Relaxed structures: La2GaAlO6

In La2GaAlO6, one Ga atom in 4 was replaced by Ge or Hg. All runs used one cell of 40 atoms, in which the atoms and the lattice relaxed.

Hg substituting for Ga in La2GaAlO6 (R-3), 1 in 4, spin-polarized, relaxed in PBE (VASP):
{"group": "R-3", "cell": {"a": 11.154, "c": 13.486}, "sites": [["Al", "3b", 0, 0, 0.5], ["Al", "9d", 0, 0.5, 0.5], ["Ga", "9e", 0, 0.5, 0], ["Hg", "3a", 0, 0, 0], ["La", "6c", 0, 0, 0.2461], ["La", "18f", 0.0119, 0.5093, 0.252], ["O", "18f", 0.0067, 0.2209, 0.2401], ["O", "18f", 0.0157, 0.289, 0.7382], ["O", "18f", 0.0402, 0.1817, 0.906], ["O", "18f", 0.0659, 0.9022, 0.4192]]}
